Relaxed structures: AgCuAs2Te2

Films of AgCuAs2Te2 with (100) faces were cut to different thicknesses. Each has the bulk's composition, and bare surfaces. Indices refer to the conventional cell of the ordered crystal (Pmn21). The in-plane lattice was held at the bulk's, and all atoms relaxed.

The (100) surface of AgCuAs2Te2 (Pmn21), 4.4 Å film, relaxed in PBE (GPAW):
12
Lattice="12.8129 0 0 0 5.9979 0 0 0 15.1809" pbc="T T F"
Te 11.293 0.902 6.102
Te 5.104 2.116 6.313
As 9.144 2.244 6.692
As 2.947 0.712 6.789
Cu 7.155 1.005 7.284
Ag 0.654 2.018 7.303
Cu 5.658 4.004 7.897
Ag 12.159 5.017 7.878
As 9.866 3.711 8.391
As 3.669 5.243 8.489
Te 7.709 5.115 8.868
Te 1.52 3.901 9.079

The (100) surface of AgCuAs2Te2 (Pmn21), 6.5 Å film, relaxed in PBE (GPAW):
18
Lattice="12.8129 0 0 0 5.9979 0 0 0 17.3619" pbc="T T F"
Te 11.282 0.843 6.229
Te 5.112 2.155 6.393
Ag 0.781 1.905 7.025
Cu 7.18 1.188 7.341
As 3.153 0.764 7.409
As 9.371 2.156 7.404
Cu 5.867 3.123 8.681
Te 1.43 3.961 8.681
As 10.06 4.208 8.681
As 3.95 4.737 8.681
Te 7.553 5.06 8.681
Ag 12.259 5.87 8.681
As 3.153 0.764 9.952
Cu 7.18 1.188 10.021
As 9.371 2.156 9.958
Ag 0.781 1.905 10.337
Te 5.112 2.155 10.968
Te 11.282 0.843 11.133

The (100) surface of AgCuAs2Te2 (Pmn21), 8.7 Å film, relaxed in PBE (GPAW):
24
Lattice="12.8129 0 0 0 5.9979 0 0 0 19.5428" pbc="T T F"
Te 11.187 0.814 6.203
Te 5.062 2.271 6.484
As 9.201 2.427 6.647
As 3.145 0.537 6.706
Ag 0.828 1.661 7.071
Cu 7.237 1.188 7.196
Te 1.189 3.993 8.521
As 9.718 3.719 8.645
Te 7.43 5.1 8.635
Ag 11.631 5.61 8.638
Cu 5.32 3.491 8.74
As 3.549 5.176 8.689
Cu 7.493 0.492 10.803
As 3.094 0.72 10.897
Te 5.383 2.101 10.907
As 9.264 2.177 10.854
Ag 1.182 2.611 10.905
Te 11.624 0.994 11.022
Cu 5.576 4.187 12.347
Ag 11.985 4.66 12.472
As 9.668 3.536 12.837
As 3.612 5.426 12.896
Te 7.751 5.27 13.059
Te 1.626 3.813 13.34
